AgZnAs (P63mc)

This crystal was built from CuZnAs (P63mc) by replacing Cu by Ag.

How was it computed?
Structure relaxed by PBEsol in the program VASP. Relaxed separately: the machine-learned potential PET-OMat-S.

Computing times, on virtual CPUs of a shared Intel Xeon server
Method | k-points | One run
PBEsol (VASP) | 11×11×6 | 1.7 min on 1 CPU
HSE06 (VASP) | 10×10×6 | 19 min on 16 CPUs
RPA@r2SCAN (VASP) | n/a | 3.2 h on 16 CPUs
PET-OMat-S | n/a | under 1 s on 1 CPU
One run is the wall time to compute the 6-atom cell from scratch, at fixed geometry with those k-points, plus any analysis of its bands, orbitals and charges, which differs between methods. HSE06 (VASP) takes its exact exchange from every second k-point along each axis. The RPA's time for a cell covers about twenty starts of its program, on the primitive cell and several k-meshes, which count as one run.

A machine-learned potential finds that this structure, once disturbed, distorts and gains at least 13 meV per atom.

Where are the atoms?
data_AgZnAs
_symmetry_space_group_name_H-M 'P63mc'
_symmetry_Int_Tables_number 186
_cell_length_a 4.442
_cell_length_b 4.442
_cell_length_c 6.935
_cell_angle_alpha 90
_cell_angle_beta 90
_cell_angle_gamma 120
loop_
_atom_site_label
_atom_site_fract_x
_atom_site_fract_y
_atom_site_fract_z
Ag1 0 0 0.0135
Zn1 0.3333 0.6667 0.1079
As1 0.3333 0.6667 0.4569

What does the calculation predict?
Formation energy (eV/atom): PBEsol gives 0.039, PET-OMat-S gives −0.002
Volume per atom (Å³): PBEsol gives 19.75, PET-OMat-S gives 21.15
Highest TO phonon at Γ (cm⁻¹): PBEsol gives 228, PET-OMat-S gives 214

It has no band gap in PBEsol. It has none in HSE06 either. M11-L in the program VASP has no result, as it failed a test of convergence.

What is known of its stability?
At 0 K, PBEsol finds it unstable against strain, though local-orbital PBEsol in the program SIESTA finds no imaginary vibration at the zone centre. In PBEsol it is unstable against its elements. The RPA's numerical error is about 5 meV per atom in a crystal with a clear gap and 15 in one without, or at times three times that, so it doesn't resolve smaller differences. In RPA@r2SCAN (VASP), at the PBEsol geometry and so with some strain energy, this crystal's formation energy from the elements is −0.009 eV/atom.